Trigonal Ag2InSn from first principles

The starting structure is that of In (P6_3/mmc), with 1/2 of the In replaced by Ag and 1/4 of the In replaced by Sn in one ordered arrangement.

How was it computed?
The DFT code relaxed the cell in PBEsol, with the DFT code's soft PAW datasets, plane waves to 420 eV, Gaussian smearing of 0.1 eV. A copy was also relaxed with the machine-learned potential SevenNet-0.

Computing times, on virtual CPUs of a shared Intel Xeon (Granite Rapids) server
Method | k-points | One run
PBEsol | 14×14×2 | 2.3 min on 1 CPU
r2SCAN | 14×14×2 | 97 s on 1 CPU
SevenNet-0 | n/a | under 1 s on 1 CPU
One run is the wall time to compute the 8-atom cell from scratch, at fixed geometry with those k-points, plus any analysis of its bands, orbitals and charges, which differs between methods.

A machine-learned potential finds that this structure, once disturbed, distorts and gains at least 10 meV per atom. The density of states is a broadened average over interpolated bands, and can be 20% or more from the value at the Fermi level itself.

Where are the atoms?
The crystal is trigonal (P3m1). Its primitive cell in fractional coordinates:
a, b, c = 3.26, 3.26, 18.148 Å; α, β, γ = 90°, 90°, 120°
Ag 0.3333 0.6667 0.1215
Ag 0.6667 0.3333 0.3716
Ag 0 0 0.7586
Ag 0.6667 0.3333 0.8735
In 0 0 0.4943
In 0.3333 0.6667 0.6375
Sn 0 0 0.9967
Sn 0 0 0.2463

What does the calculation predict?
Property | PBEsol | SevenNet-0
Formation energy (eV/atom) | 0.046 | 0.039
Volume per atom (Å³) | 20.87 | 22.74
Density of states at E_F (states/eV per atom) | 0.32 | n/a

It has no band gap in PBEsol. With 18×18×3 k-points in place of 14×14×2, PBEsol gives a density of states at E_F of 0.36 states/eV per atom.

What is known of its stability?
At 0 K, SevenNet-0 finds almost no stiffness against one strain. In PBEsol it is unstable against its elements.